Computed properties of Fe3CoSn4 (Im-3m)

Fe3CoSn4 was built from CoSn (P6/mmm) by relaxing it anew from the CsCl type structure, then replacing 75% of the Co by Fe in an ordered pattern.

Structure relaxed by PBEsol in the program VASP. Relaxed separately: the machine-learned potential SevenNet-0.

Computing times, on virtual CPUs of a shared Intel Xeon server
Method | k-points | One run
PBEsol (VASP) | 8×8×8 | not given
OFR2 (VASP) | 8×8×8 | not given
r2SCAN (GPAW) | 8×8×8 | 7.5 min on 8 CPUs
SevenNet-0 | n/a | under 1 s on 1 CPU
PBEsol+DMFT (w2dynamics) | 12×12×12 | not given
One run is the wall time to compute the 8-atom cell from scratch, at fixed geometry with those k-points, plus any analysis of its bands, orbitals and charges, which differs between methods. DMFT's k-points and times are for primitive cells, which can have fewer atoms, and one run covers its bands and all the iterations of its loop.

The orbital moments come from the runs for the magnetic anisotropy, which add spin-orbit coupling to each method's collinear density on a finer k-mesh than the one listed (in the first method, 10×10×10), with the spins along a cube axis. The element is Fe. Such a moment is a mean over its atoms, is positive along an atom's spin, and counts only what lies near the atom, in a way that differs between programs. In tests, PBEsol's were about right for Ni, but 25 to 40% below the measured ones for Fe and Co. Bulk Fe3CoSn4 was computed with parallel spins. At its relaxed geometry under PBEsol, one antiparallel start ends about 15 meV per magnetic atom lower, so the moment, gap and stability given are not the ground state's.

data_Fe3CoSn4
_symmetry_space_group_name_H-M 'Im-3m'
_symmetry_Int_Tables_number 229
_cell_length_a 6.182
_cell_length_b 6.182
_cell_length_c 6.182
_cell_angle_alpha 90
_cell_angle_beta 90
_cell_angle_gamma 90
loop_
_atom_site_label
_atom_site_fract_x
_atom_site_fract_y
_atom_site_fract_z
Fe1 0 0 0.5
Co1 0 0 0
Sn1 0.25 0.25 0.25

Property | PBEsol | SevenNet-0
Formation energy (eV/atom) | 0.166 | 0.236
Spin moment per atom (μB) | 0.22 | n/a
Volume per atom (Å³) | 14.77 | 15.34
Orbital moment of the most magnetic element (μB) | 0.013 | n/a

It has no band gap in PBEsol, and the states at the Fermi level are mainly Fe d. r2SCAN in the program GPAW disagrees on the spin moment per atom, giving 0.65 μB. Dynamical mean-field theory (PBEsol+DMFT in w2dynamics; U = 7.3 eV and J = 0.88 eV on Co d; U = 6.6 eV and J = 0.82 eV on Fe d) describes the paramagnet at 600 K. Such results depend on U and J. The paramagnet is a metal whose quasiparticles are damped, so its mass enhancement is rough. It has a mass enhancement of 2.2 and unscreened d moments of up to 0.8 μB.

At 0 K, SevenNet-0 finds it unstable, with imaginary vibration at the zone centre (down to 73i cm⁻¹). In PBEsol it is unstable against its elements.